Relaxed structures: Co2FeSi

In Co2FeSi, every Fe atom was replaced by V, Cr, Mn or Ru. Each began in the structure of Co2FeSi, and the atoms and the lattice relaxed within its symmetry.

Co2RuSi (Fm-3m), spin-polarized, unstable to distortion according to a learned potential, relaxed in PBE:
{"group": "Fm-3m", "cell": {"a": 5.772}, "sites": [["Co", "8c", 0.25, 0.25, 0.25], ["Ru", "4a", 0, 0, 0], ["Si", "4b", 0, 0, 0.5]]}

Co2RuSi (Fm-3m), held on the lattice of Co2FeSi, spin-polarized, relaxed in PBE:
{"group": "Fm-3m", "cell": {"a": 5.624}, "sites": [["Co", "8c", 0.25, 0.25, 0.25], ["Ru", "4a", 0, 0, 0], ["Si", "4b", 0, 0, 0.5]]}
